Relaxed structures: SrTiO3

The amount of N in SrTiO3 was varied, by putting it in place of one O atom (6-fold site) in cells of 40 and 10 atoms. In each cell the atoms and the lattice relaxed.

N substituting for O (6-fold site) in SrTiO3 (I4/mcm), 4.17% N, spin-polarized, relaxed in r2SCAN (VASP):
{"group": "I422", "cell": {"a": 7.824, "c": 15.741}, "sites": [["N", "2b", 0, 0, 0.5], ["O", "2a", 0, 0, 0], ["O", "4c", 0, 0.5, 0], ["O", "4d", 0, 0.5, 0.25], ["O", "4e", 0, 0, 0.2478], ["O", "16k", 0.0175, 0.2505, 0.8755], ["O", "16k", 0.0178, 0.2504, 0.3742], ["Sr", "8g", 0.247, 0.247, 0], ["Sr", "8j", 0.2494, 0.2506, 0.75], ["Ti", "4e", 0, 0, 0.1258], ["Ti", "4e", 0, 0, 0.3754], ["Ti", "8f", 0, 0.5, 0.1249]]}

N substituting for O (6-fold site) in SrTiO3 (I4/mcm), 4.17% N, spin-polarized, relaxed in PBEsol (VASP):
{"group": "I422", "cell": {"a": 7.781, "c": 15.681}, "sites": [["N", "2b", 0, 0, 0.5], ["O", "2a", 0, 0, 0], ["O", "4c", 0, 0.5, 0], ["O", "4d", 0, 0.5, 0.25], ["O", "4e", 0, 0, 0.2479], ["O", "16k", 0.0225, 0.2506, 0.8755], ["O", "16k", 0.0228, 0.2505, 0.3742], ["Sr", "8g", 0.2472, 0.2472, 0], ["Sr", "8j", 0.2491, 0.2509, 0.75], ["Ti", "4e", 0, 0, 0.126], ["Ti", "4e", 0, 0, 0.3762], ["Ti", "8f", 0, 0.5, 0.1249]]}

N substituting for O (6-fold site) in SrTiO3 (I4/mcm), 16.7% N, spin-polarized, relaxed in r2SCAN (VASP):
10
Lattice="-5.5435 0 0 0 -5.5435 0 2.7718 2.7718 3.9785" pbc="T T T"
Ti 0 0 0.018
N -2.772 -2.772 1.988
Sr 0 -2.772 1.99
Sr -2.772 0 1.99
O 0 0 1.988
O 1.292 -1.48 3.978
O -1.48 -1.292 3.978
Ti 0 0 3.964
O 1.48 1.292 3.978
O -1.292 1.48 3.978

N substituting for O (6-fold site) in SrTiO3 (I4/mcm), 16.7% N, spin-polarized, relaxed in PBEsol (VASP):
10
Lattice="-5.5116 0 0 0 -5.5116 0 2.7558 2.7558 3.9596" pbc="T T T"
O -1.501 -4.257 0
O -4.257 -4.011 0
O -1.255 -1.501 0
O -4.011 -1.255 0
Ti 0 0 0.012
N -2.756 -2.756 1.979
Sr 0 -2.756 1.98
Sr -2.756 0 1.98
O 0 0 1.979
Ti 0 0 3.949
